Relaxed structures: Sc3Au2In

In Sc3Au2In, every In atom was replaced by Zn or Ga. Each began in the structure of Sc3Au2In, and the atoms and the lattice relaxed within its symmetry.

Sc3Au2In (P4/mmm), relaxed in PBEsol (VASP):
{"group": "P4/mmm", "cell": {"a": 3.377, "c": 10.443}, "sites": [["Au", "2h", 0.5, 0.5, 0.1639], ["In", "1d", 0.5, 0.5, 0.5], ["Sc", "1a", 0, 0, 0], ["Sc", "2g", 0, 0, 0.3167]]}

Sc3Au2In (P4/mmm), relaxed in r2SCAN (VASP):
{"group": "P4/mmm", "cell": {"a": 3.409, "c": 10.557}, "sites": [["Au", "2h", 0.5, 0.5, 0.1634], ["In", "1d", 0.5, 0.5, 0.5], ["Sc", "1a", 0, 0, 0], ["Sc", "2g", 0, 0, 0.3162]]}

Sc3Au2In (P4/mmm), relaxed in OFR2 (VASP):
{"group": "P4/mmm", "cell": {"a": 3.382, "c": 10.481}, "sites": [["Au", "2h", 0.5, 0.5, 0.1631], ["In", "1d", 0.5, 0.5, 0.5], ["Sc", "1a", 0, 0, 0], ["Sc", "2g", 0, 0, 0.3165]]}

Sc3Au2In (P4/mmm), relaxed in LDA (SIESTA):
{"group": "P4/mmm", "cell": {"a": 3.322, "c": 10.35}, "sites": [["Au", "2h", 0.5, 0.5, 0.1625], ["In", "1d", 0.5, 0.5, 0.5], ["Sc", "1a", 0, 0, 0], ["Sc", "2g", 0, 0, 0.3162]]}

Sc3Au2Zn (P4/mmm), relaxed in r2SCAN (VASP):
{"group": "P4/mmm", "cell": {"a": 3.384, "c": 10.013}, "sites": [["Au", "2h", 0.5, 0.5, 0.1729], ["Sc", "1a", 0, 0, 0], ["Sc", "2g", 0, 0, 0.3367], ["Zn", "1d", 0.5, 0.5, 0.5]]}

Sc3Au2Ga (P4/mmm), relaxed in r2SCAN (VASP):
{"group": "P4/mmm", "cell": {"a": 3.372, "c": 10.144}, "sites": [["Au", "2h", 0.5, 0.5, 0.1737], ["Ga", "1d", 0.5, 0.5, 0.5], ["Sc", "1a", 0, 0, 0], ["Sc", "2g", 0, 0, 0.3352]]}

Sc3Au2Ga (P4/mmm), relaxed in OFR2 (VASP):
{"group": "P4/mmm", "cell": {"a": 3.347, "c": 10.072}, "sites": [["Au", "2h", 0.5, 0.5, 0.1735], ["Ga", "1d", 0.5, 0.5, 0.5], ["Sc", "1a", 0, 0, 0], ["Sc", "2g", 0, 0, 0.3354]]}

Sc3Au2Ga (P4/mmm), relaxed in LDA (SIESTA):
{"group": "P4/mmm", "cell": {"a": 3.292, "c": 9.932}, "sites": [["Au", "2h", 0.5, 0.5, 0.1727], ["Ga", "1d", 0.5, 0.5, 0.5], ["Sc", "1a", 0, 0, 0], ["Sc", "2g", 0, 0, 0.3352]]}
